Trigonal Tb2Fe15Ga2C3 from first principles

The starting structure is that of Sm2Fe15Ga2C3 (R-3m), with Sm replaced by Tb.

Method
VASP relaxed the atoms and the lattice in PBE, with PBE PAW potentials (C, Fe_pv, Ga_d, Tb_3), a 520 eV cutoff, Gaussian smearing of 0.1 eV and 4×4×4 k-points along the computed cell's own vectors. The spins are collinear and spin–orbit coupling is left out, so no moment has an orbital part. An atom's moment is the part within a sphere round it, so the atoms' moments needn't add up to the cell's. In a test, such moments on V to Ni lay typically 0.2 to 0.4 μB from measured ordered moments.

Computing times, on virtual CPUs of a shared Intel Xeon server
Method | k-points | Work | Runs | Total CPU time
PBE (VASP) | 4×4×4 | 1 cell of 22 atoms, relaxed | 2 | 58 min
A total includes any relaxation, mostly from another method's geometry, and further runs for band edges, spin states, other properties or references, whose cells and meshes can differ.

The 4f electrons of Tb are frozen in the core, as in Tb³⁺, so no computed moment includes theirs. By Hund's rules the free ion has 9 μB, from spin and orbit together, and a crystal's field can lower that. The PBE formation energy is against the pure elements, each relaxed by the same method, and has no fitted corrections. In a test on known compounds, such values lay typically 0.05 eV per atom from measured enthalpies, and over 0.18 in one case of ten. It doesn't show whether the crystal is stable against other compounds.

Structure
The crystal is trigonal, R-3m (No. 166, hexagonal axes), with a = 8.669 Å, c = 12.569 Å. These and the sites are of the conventional cell, and the computed one has 22 atoms.

Element | Site | Position | Spin moment in PBE, without the 4f electrons of Tb (μB)
C | 9e | 0, 1/2, 0 | −0.11
Fe | 9d | 0, 1/2, 1/2 | 2.38
Fe | 18f | 0, 0.2848, 0 | 1.81
Fe | 18h | 0.5024, 0.0048, 0.1527 | 2.20
Ga | 6c | 0, 0, 0.1032 | −0.08
Tb | 6c | 0, 0, 0.3486 | −0.24

Results
Net spin moment of the 22-atom cell, without the 4f electrons of Tb: PBE gives 29.69 μB
Formation energy: PBE gives −0.131 eV/atom
Volume: PBE gives 12.40 Å³ per atom

In PBE the state given has parallel spins, and no gap or one of under 0.1 eV. Its spins started with sizes of 3 μB on Fe. The crystal was relaxed from a start with parallel spins. No other order was tried, so the true one is left open. The relaxation kept the symmetry of the atoms and their starting spins. Any distortions of under 0.02 Å were then averaged out.